Relaxed structures: Li4TiO4

One point defect at a time was put into Li4TiO4: O vacancy (site 2 of 2); Ti vacancy; O interstitial. The perfect cell has 36 atoms. Its lattice was held, and the atoms relaxed.

A neutral O vacancy (site 2 of 2) in Li4TiO4 (Cmcm), 36-atom cell, relaxed in PBE (VASP):
35
Lattice="0 -7.4476 0 0 0 7.9652 -6.1727 -3.7238 3.9826" pbc="T T T"
Li -1.644 -5.398 1.23
O -1.562 -3.468 1.58
O -1.528 -7.193 2.383
Li -3.107 -3.696 2.727
Li -0.016 -3.749 2.707
Li -1.507 -1.72 2.814
Ti -4.479 -8.555 3.983
Ti -1.556 -6.274 3.983
O -0.033 -5.25 3.983
O -3.073 -5.229 3.983
O -3.023 -2.197 3.983
Li -4.637 -5.728 5.145
Li -3.107 -3.696 5.238
Li -1.507 -1.72 5.152
Li -6.141 -3.73 5.287
Li -0.016 -3.749 5.258
O -4.644 -7.688 5.581
O -1.528 -7.193 5.582
O -4.619 -4 6.399
O -1.562 -3.468 6.385
Li -3.081 -7.472 6.704
Li -1.644 -5.398 6.736
Li -4.66 -9.474 6.792
O -3.089 -8.975 7.965
O -6.15 -5.961 7.965
O -3.062 -5.952 7.965
Ti -4.616 -4.95 7.965
Ti -1.549 -2.528 7.965
O -0.027 -1.474 7.965
Li -4.66 -9.474 9.138
Li -3.081 -7.472 9.226
O -4.619 -4 9.531
O -4.644 -7.688 10.349
Li -6.141 -3.73 10.644
Li -4.637 -5.728 10.786

A neutral Ti vacancy in Li4TiO4 (Cmcm), 36-atom cell, spin-polarized, relaxed in PBE (VASP):
{"group": "Imm2", "cell": {"a": 7.965, "b": 12.345, "c": 7.448}, "sites": [["Li", "4c", 0.1467, 0.5, 0.7294], ["Li", "4c", 0.1514, 0, 0.7394], ["Li", "8e", 0.1499, 0.2456, 0.2739], ["Li", "8e", 0.1542, 0.1351, 0.9956], ["Li", "8e", 0.1627, 0.3784, 0.0012], ["O", "4c", 0.1947, 0, 0.4673], ["O", "4c", 0.2436, 0.5, 0.4924], ["O", "4d", 0, 0.1248, 0.2001], ["O", "4d", 0, 0.1298, 0.7932], ["O", "4d", 0, 0.3545, 0.1883], ["O", "4d", 0, 0.375, 0.797], ["O", "8e", 0.1975, 0.2485, 0.5288], ["Ti", "2a", 0, 0, 0.3368], ["Ti", "4d", 0, 0.2522, 0.6554]]}

A neutral O interstitial in Li4TiO4 (Cmcm), 36-atom cell, relaxed in PBE (VASP):
37
Lattice="0 -7.4476 0 0 0 7.9652 -6.1727 -3.7238 3.9826" pbc="T T T"
O -0.008 -5.843 0.034
O -0.008 -1.413 0.034
Li -1.518 -5.325 1.214
Li -0.025 -7.382 1.341
O -1.577 -3.362 1.592
O -1.608 -7.326 2.463
Li -3.071 -3.721 2.76
Li -1.581 -1.734 2.873
O -0.089 -5.296 3.269
Ti -4.628 -8.564 4.017
Ti -1.612 -6.339 4.017
O -3.063 -5.234 4.017
O -3.145 -2.222 4.017
O -0.09 -5.295 4.765
Li -4.63 -5.644 5.16
Li -1.58 -1.734 5.161
Li -3.071 -3.721 5.274
O -4.591 -7.564 5.541
O -1.609 -7.326 5.57
O -4.604 -3.971 6.414
O -1.578 -3.362 6.442
Li -6.137 -7.276 6.588
Li -4.468 -9.479 6.744
Li -3.094 -7.379 6.732
Li -0.025 -7.381 6.693
Li -1.518 -5.325 6.82
O -3.124 -8.876 8
O -6.135 -5.944 8
O -3.057 -5.881 8
Ti -4.611 -4.903 7.999
Ti -1.557 -2.403 8
Li -4.468 -9.478 9.255
Li -3.094 -7.378 9.267
Li -6.137 -7.276 9.412
O -4.604 -3.97 9.584
O -4.59 -7.564 10.459
Li -4.63 -5.643 10.839
